BeCN2 (I-4m2)

The starting structure is a calculated one from the Alexandria database (agm003042496).

VASP relaxed the cell in r2SCAN, with PBE PAW potentials (Be, C, N), a 520 eV cutoff, Gaussian smearing of 0.02 eV. That geometry also served for the hybrid HSE06 (Quantum ESPRESSO).

Computing times, on virtual CPUs of a shared Intel Xeon server
Method | k-points | One run
r2SCAN (VASP) | 9×9×9 | not given
MN15-L (VASP) | 9×9×9 | not given
r2SCAN+D3(BJ) (GPAW) | 9×9×9 | 3.5 min on 2 CPUs
HSE06 (Quantum ESPRESSO) | 5×5×5 | not given
HSE06+BSE (VASP) | 10×10×10 | not given
One run is the wall time to compute the 4-atom cell from scratch, at fixed geometry with those k-points, plus any analysis of its bands, orbitals and charges, which differs between methods. The time of a method with +BSE in its name includes its semilocal bands and screening, but not the run whose gap it borrows.

The HSE06 k-mesh misses a band edge, which was reached by a step of 0.48 eV along the r2SCAN bands. The formation energy's elemental references include diamond-cubic C. For the thermal conductivity, force constants were fitted to randomly displaced supercells, with k-meshes of their own, for the phonons' Boltzmann equation with three-phonon, four-phonon and isotope scattering. The crystal is perfect, ordered and at its 0 K volume, and conduction and scattering by electrons are left out. With r2SCAN or PBEsol, half of about 90 measured crystals came within a fifth and nine in ten within a factor of 2, not counting the softest and most anharmonic, for which no value is given. Where no program gave Born charges under r2SCAN, PBEsol's were used, which in eleven tests changed a value by up to 4%. A learned potential lacks long-range dipole forces, and is typically 10 to 25% from DFT.

The crystal is tetragonal (I-4m2). Its primitive cell in JSON:
{"lattice_angstrom": [[0.0, -2.9712, 0.0], [0.0, 0.0, 2.9712], [-4.2937, -1.4856, -1.4856]], "species": ["Be", "C", "N", "N"], "fractional": [[0.0, 0.0, 0.0], [0.25, 0.25, 0.5], [0.1076, 0.3924, 0.7848], [0.3924, 0.1076, 0.2152]]}

Method | Band gap (eV) | Formation energy (eV/atom) | Volume per atom (Å³) | Mean lattice thermal conductivity at 300 K (W/(m K))
r2SCAN | 4.11 | −0.599 | 9.48 | 59.1
HSE06 | 5.02 | n/a | n/a | n/a

In r2SCAN the gap is indirect; the valence edge is mainly N p; the conduction edge is mainly C p and N p. With a new fit of force constants to other supercells, with denser k-meshes, and a denser mesh of phonons, r2SCAN gives a mean lattice thermal conductivity at 300 K of 68.3 W/(m K). Hartree-Fock in the program VASP has no result, as it failed a test of convergence. Excitons were added by the Bethe-Salpeter equation (HSE06+BSE, in VASP), on PBEsol bands moved rigidly to the gap of HSE06. In tests, such excitons' binding energies lay up to 35% above those of published calculations. The ions are held still. In a polar crystal their screening weakens the real binding, at times severalfold if it is well under 1 eV. The equation's k-mesh and limited bands can put its refractive index 5% off, or 10% near the absorption edge. HSE06's gap is often 1 to 3 eV too narrow in a wide-gap crystal, and about 1 eV in a thin film, which puts the excitons too low by as much, and an index up to 15% too high. In HSE06+BSE, the lowest direct exciton's binding energy is 1.23 eV and the mean refractive index at 589 nm is 2.03. The binding energy counts from the smallest direct gap, and that exciton is dark or weak.

At 0 K, r2SCAN finds no imaginary vibration at the zone centre.